Relaxed structures: Mg2Hf2Sc

In Mg2Hf2Sc, every Hf atom was replaced by Zr, Nb or Ta. Each began in the structure of Mg2Hf2Sc, and the atoms and the lattice relaxed within its symmetry.

Mg2Hf2Sc (I4/mmm), relaxed in optPBE-vdW (VASP):
{"group": "I4/mmm", "cell": {"a": 3.16, "c": 22.343}, "sites": [["Hf", "4e", 0, 0, 0.3996], ["Mg", "4e", 0, 0, 0.2008], ["Sc", "2a", 0, 0, 0]]}

Mg2Hf2Sc (I4/mmm), relaxed in MS2 (VASP):
{"group": "I4/mmm", "cell": {"a": 3.134, "c": 22.23}, "sites": [["Hf", "4e", 0, 0, 0.3993], ["Mg", "4e", 0, 0, 0.2004], ["Sc", "2a", 0, 0, 0]]}

Mg2Hf2Sc (I4/mmm), relaxed in LDA (SIESTA):
{"group": "I4/mmm", "cell": {"a": 3.067, "c": 22.015}, "sites": [["Hf", "4e", 0, 0, 0.4004], ["Mg", "4e", 0, 0, 0.2002], ["Sc", "2a", 0, 0, 0]]}

Mg2Zr2Sc (I4/mmm), relaxed in PBEsol (VASP):
{"group": "I4/mmm", "cell": {"a": 3.138, "c": 22.433}, "sites": [["Mg", "4e", 0, 0, 0.2007], ["Sc", "2a", 0, 0, 0], ["Zr", "4e", 0, 0, 0.3997]]}

Mg2Zr2Sc (I4/mmm), relaxed in optPBE-vdW (VASP):
{"group": "I4/mmm", "cell": {"a": 3.18, "c": 22.555}, "sites": [["Mg", "4e", 0, 0, 0.2013], ["Sc", "2a", 0, 0, 0], ["Zr", "4e", 0, 0, 0.3991]]}

Mg2Zr2Sc (I4/mmm), relaxed in LDA (SIESTA):
{"group": "I4/mmm", "cell": {"a": 3.101, "c": 22.184}, "sites": [["Mg", "4e", 0, 0, 0.201], ["Sc", "2a", 0, 0, 0], ["Zr", "4e", 0, 0, 0.3998]]}

Mg2Nb2Sc (I4/mmm), relaxed in PBEsol (VASP):
{"group": "I4/mmm", "cell": {"a": 2.873, "c": 23.637}, "sites": [["Mg", "4e", 0, 0, 0.1964], ["Nb", "4e", 0, 0, 0.4018], ["Sc", "2a", 0, 0, 0]]}

Mg2Nb2Sc (I4/mmm), relaxed in optPBE-vdW (VASP):
{"group": "I4/mmm", "cell": {"a": 2.905, "c": 23.859}, "sites": [["Mg", "4e", 0, 0, 0.197], ["Nb", "4e", 0, 0, 0.4011], ["Sc", "2a", 0, 0, 0]]}

Mg2Nb2Sc (I4/mmm), relaxed in LDA (SIESTA):
{"group": "I4/mmm", "cell": {"a": 2.846, "c": 23.42}, "sites": [["Mg", "4e", 0, 0, 0.197], ["Nb", "4e", 0, 0, 0.4017], ["Sc", "2a", 0, 0, 0]]}

Mg2Ta2Sc (I4/mmm), relaxed in PBEsol (VASP):
{"group": "I4/mmm", "cell": {"a": 2.892, "c": 23.411}, "sites": [["Mg", "4e", 0, 0, 0.1956], ["Sc", "2a", 0, 0, 0], ["Ta", "4e", 0, 0, 0.403]]}

Mg2Ta2Sc (I4/mmm), relaxed in optPBE-vdW (VASP):
{"group": "I4/mmm", "cell": {"a": 2.93, "c": 23.544}, "sites": [["Mg", "4e", 0, 0, 0.1962], ["Sc", "2a", 0, 0, 0], ["Ta", "4e", 0, 0, 0.4026]]}

Mg2Ta2Sc (I4/mmm), relaxed in MS2 (VASP):
{"group": "I4/mmm", "cell": {"a": 2.908, "c": 23.384}, "sites": [["Mg", "4e", 0, 0, 0.1955], ["Sc", "2a", 0, 0, 0], ["Ta", "4e", 0, 0, 0.4028]]}

Mg2Ta2Sc (I4/mmm), relaxed in LDA (SIESTA):
{"group": "I4/mmm", "cell": {"a": 2.84, "c": 23.344}, "sites": [["Mg", "4e", 0, 0, 0.1963], ["Sc", "2a", 0, 0, 0], ["Ta", "4e", 0, 0, 0.4022]]}

Mg2Nb2Sc (I4/mmm), held on the lattice of Mg2Hf2Sc, relaxed in r2SCAN (VASP):
{"group": "I4/mmm", "cell": {"a": 3.156, "c": 22.28}, "sites": [["Mg", "4e", 0, 0, 0.1952], ["Nb", "4e", 0, 0, 0.4016], ["Sc", "2a", 0, 0, 0]]}

Mg2Nb2Sc (I4/mmm), held on the lattice of Mg2Hf2Sc, relaxed in PBEsol (VASP):
{"group": "I4/mmm", "cell": {"a": 3.117, "c": 22.218}, "sites": [["Mg", "4e", 0, 0, 0.1941], ["Nb", "4e", 0, 0, 0.4033], ["Sc", "2a", 0, 0, 0]]}

Mg2Nb2Sc (I4/mmm), held on the lattice of Mg2Hf2Sc, relaxed in optPBE-vdW (VASP):
{"group": "I4/mmm", "cell": {"a": 3.16, "c": 22.343}, "sites": [["Mg", "4e", 0, 0, 0.1946], ["Nb", "4e", 0, 0, 0.4026], ["Sc", "2a", 0, 0, 0]]}

Mg2Nb2Sc (I4/mmm), held on the lattice of Mg2Hf2Sc, relaxed in LDA (SIESTA):
{"group": "I4/mmm", "cell": {"a": 3.067, "c": 22.015}, "sites": [["Mg", "4e", 0, 0, 0.1951], ["Nb", "4e", 0, 0, 0.4034], ["Sc", "2a", 0, 0, 0]]}
